Relaxed structures: Sn2NBr

A uniaxial stress strained a sheet of Sn2NBr in its plane, at right angles to a shortest lattice vector. Positive strain is tensile. The atoms and the rest of the lattice relaxed, so that the only stress is the imposed one.

A sheet of Sn2NBr, relaxed in PBE (GPAW):
8
Lattice="0 3.6821 0 -4.742 0 0 0 0 21.6109" pbc="T T F"
Br -2.207 0 6.491
Sn -3.75 1.841 8.042
Sn -1.084 0 9.775
N -2.444 1.841 9.848
N -0.073 0 11.763
Sn -3.455 1.841 11.836
Sn -1.379 0 13.569
Br -4.578 1.841 15.12

A sheet of Sn2NBr, -0.8% uniaxial strain in its plane, at right angles to a shortest lattice vector, relaxed in PBE (GPAW):
8
Lattice="0 3.6895 0 -4.7042 0 0 0 0 21.6109" pbc="T T F"
Br -2.185 0 6.484
Sn -3.727 1.845 8.034
Sn -1.072 0 9.775
N -2.425 1.845 9.845
N -0.073 0 11.766
Sn -3.424 1.845 11.836
Sn -1.375 0 13.577
Br -4.537 1.845 15.127

A sheet of Sn2NBr, +0.8% uniaxial strain in its plane, at right angles to a shortest lattice vector, relaxed in PBE (GPAW):
8
Lattice="0 3.6748 0 -4.78 0 0 0 0 21.6109" pbc="T T F"
Br -2.229 0 6.498
Sn -3.772 1.837 8.051
Sn -1.096 0 9.776
N -2.463 1.837 9.851
N -0.073 0 11.76
Sn -3.486 1.837 11.835
Sn -1.382 0 13.56
Br -4.619 1.837 15.113

A sheet of Sn2NBr, +1.6% uniaxial strain in its plane, at right angles to a shortest lattice vector, relaxed in PBE (GPAW):
8
Lattice="0 3.668 0 -4.818 0 0 0 0 21.6109" pbc="T T F"
Br -2.252 0 6.504
Sn -3.795 1.834 8.06
Sn -1.108 0 9.776
N -2.481 1.834 9.855
N -0.072 0 11.756
Sn -3.517 1.834 11.835
Sn -1.386 0 13.551
Br -4.661 1.834 15.107

A sheet of Sn2NBr, +1.6% uniaxial strain in its plane, at right angles to a shortest lattice vector, other dimensions held, relaxed in PBE (GPAW):
8
Lattice="0 3.6823 0 -4.818 0 0 0 0 21.6109" pbc="T T F"
Br -2.261 0 6.508
Sn -3.793 1.841 8.066
Sn -1.105 0 9.776
N -2.477 1.841 9.856
N -0.068 0 11.755
Sn -3.514 1.841 11.835
Sn -1.384 0 13.545
Br -4.67 1.841 15.103
